Relaxed structures: Bi8Se3S

In Bi8Se3S, every Bi atom was replaced by As, In or Sb. Each began in the structure of Bi8Se3S, and the atoms and the lattice relaxed within its symmetry.

Bi8Se3S (P3m1), relaxed in PBE+D3(BJ) (VASP):
{"group": "P3m1", "cell": {"a": 4.155, "c": 23.901}, "sites": [["Bi", "1a", 0, 0, 0.457], ["Bi", "1a", 0, 0, 0.7057], ["Bi", "1a", 0, 0, 0.9508], ["Bi", "1b", "1/3", "2/3", 0.1366], ["Bi", "1b", "1/3", "2/3", 0.8701], ["Bi", "1c", "2/3", "1/3", 0.0559], ["Bi", "1c", "2/3", "1/3", 0.2892], ["Bi", "1c", "2/3", "1/3", 0.5385], ["S", "1a", 0, 0, 0.2225], ["Se", "1b", "1/3", "2/3", 0.3597], ["Se", "1b", "1/3", "2/3", 0.6349], ["Se", "1c", "2/3", "1/3", 0.7791]]}

Sb8Se3S (P3m1), held on the lattice of Bi8Se3S, relaxed in PBE+D3(BJ) (VASP):
{"group": "P3m1", "cell": {"a": 4.155, "c": 23.895}, "sites": [["S", "1a", 0, 0, 0.2232], ["Sb", "1a", 0, 0, 0.463], ["Sb", "1a", 0, 0, 0.7067], ["Sb", "1a", 0, 0, 0.9472], ["Sb", "1b", "1/3", "2/3", 0.1314], ["Sb", "1b", "1/3", "2/3", 0.8777], ["Sb", "1c", "2/3", "1/3", 0.062], ["Sb", "1c", "2/3", "1/3", 0.2869], ["Sb", "1c", "2/3", "1/3", 0.5319], ["Se", "1b", "1/3", "2/3", 0.3553], ["Se", "1b", "1/3", "2/3", 0.6378], ["Se", "1c", "2/3", "1/3", 0.7769]]}
